Relaxed structures: WRh3

In WRh3, one W atom in 6 was replaced by Na or Sn. All runs used one cell of 24 atoms, in which the atoms and the lattice relaxed.

Na substituting for W in WRh3 (P63/mmc), 1 in 6, relaxed in r2SCAN:
{"group": "R32", "cell": {"a": 9.452, "c": 13.112}, "sites": [["Na", "3a", 0, 0, 0], ["Rh", "9d", 0, 0.5013, 0], ["Rh", "9e", 0, 0.8337, 0.5], ["Rh", "18f", 0.0011, 0.8311, 0.1697], ["Rh", "18f", 0.0049, 0.5025, 0.333], ["W", "6c", 0, 0, 0.3303], ["W", "9e", 0, 0.3354, 0.5]]}

Na substituting for W in WRh3 (P63/mmc), 1 in 6, relaxed in PBEsol:
{"group": "R32", "cell": {"a": 9.406, "c": 13.064}, "sites": [["Na", "3a", 0, 0, 0], ["Rh", "9d", 0, 0.5014, 0], ["Rh", "9e", 0, 0.8334, 0.5], ["Rh", "18f", 0.0009, 0.831, 0.1696], ["Rh", "18f", 0.0047, 0.5026, 0.3329], ["W", "6c", 0, 0, 0.3305], ["W", "9e", 0, 0.3353, 0.5]]}

Na substituting for W in WRh3 (P63/mmc), 1 in 6, relaxed in r2SCAN+SOC:
{"group": "R32", "cell": {"a": 9.452, "c": 13.115}, "sites": [["Na", "3b", 0, 0, 0.5], ["Rh", "9d", 0, 0.8337, 0], ["Rh", "9e", 0, 0.5012, 0.5], ["Rh", "18f", 0.0011, 0.8312, 0.6697], ["Rh", "18f", 0.0049, 0.5025, 0.8329], ["W", "6c", 0, 0, 0.1697], ["W", "9d", 0, 0.3354, 0]]}

Na substituting for W in WRh3 (P63/mmc), 1 in 6, relaxed in HSE06:
{"group": "R32", "cell": {"a": 9.399, "c": 13.052}, "sites": [["Na", "3b", 0, 0, 0.5], ["Rh", "9d", 0, 0.8336, 0], ["Rh", "9e", 0, 0.5014, 0.5], ["Rh", "18f", 0.0014, 0.8311, 0.6698], ["Rh", "18f", 0.005, 0.5028, 0.8331], ["W", "6c", 0, 0, 0.1699], ["W", "9d", 0, 0.3353, 0]]}

Sn substituting for W in WRh3 (P63/mmc), 1 in 6, relaxed in r2SCAN:
{"group": "R32", "cell": {"a": 9.482, "c": 13.124}, "sites": [["Rh", "9d", 0, 0.5011, 0], ["Rh", "9e", 0, 0.8336, 0.5], ["Rh", "18f", 0.0007, 0.8311, 0.1693], ["Rh", "18f", 0.0061, 0.5023, 0.333], ["Sn", "3a", 0, 0, 0], ["W", "6c", 0, 0, 0.3315], ["W", "9e", 0, 0.3326, 0.5]]}

Sn substituting for W in WRh3 (P63/mmc), 1 in 6, relaxed in PBEsol:
{"group": "R32", "cell": {"a": 9.439, "c": 13.075}, "sites": [["Rh", "9d", 0, 0.5012, 0], ["Rh", "9e", 0, 0.8334, 0.5], ["Rh", "18f", 0.0006, 0.8308, 0.1692], ["Rh", "18f", 0.0059, 0.5025, 0.3329], ["Sn", "3a", 0, 0, 0], ["W", "6c", 0, 0, 0.3316], ["W", "9e", 0, 0.3328, 0.5]]}

Sn substituting for W in WRh3 (P63/mmc), 1 in 6, relaxed in r2SCAN+SOC:
{"group": "R32", "cell": {"a": 9.482, "c": 13.126}, "sites": [["Rh", "9d", 0, 0.8337, 0], ["Rh", "9e", 0, 0.5011, 0.5], ["Rh", "18f", 0.0007, 0.8311, 0.6692], ["Rh", "18f", 0.0061, 0.5023, 0.833], ["Sn", "3b", 0, 0, 0.5], ["W", "6c", 0, 0, 0.1685], ["W", "9d", 0, 0.3326, 0]]}

Sn substituting for W in WRh3 (P63/mmc), 1 in 6, relaxed in HSE06:
{"group": "R32", "cell": {"a": 9.432, "c": 13.056}, "sites": [["Rh", "9d", 0, 0.5012, 0], ["Rh", "9e", 0, 0.8334, 0.5], ["Rh", "18f", 0.0009, 0.8311, 0.1694], ["Rh", "18f", 0.0062, 0.5024, 0.333], ["Sn", "3a", 0, 0, 0], ["W", "6c", 0, 0, 0.3314], ["W", "9e", 0, 0.3324, 0.5]]}
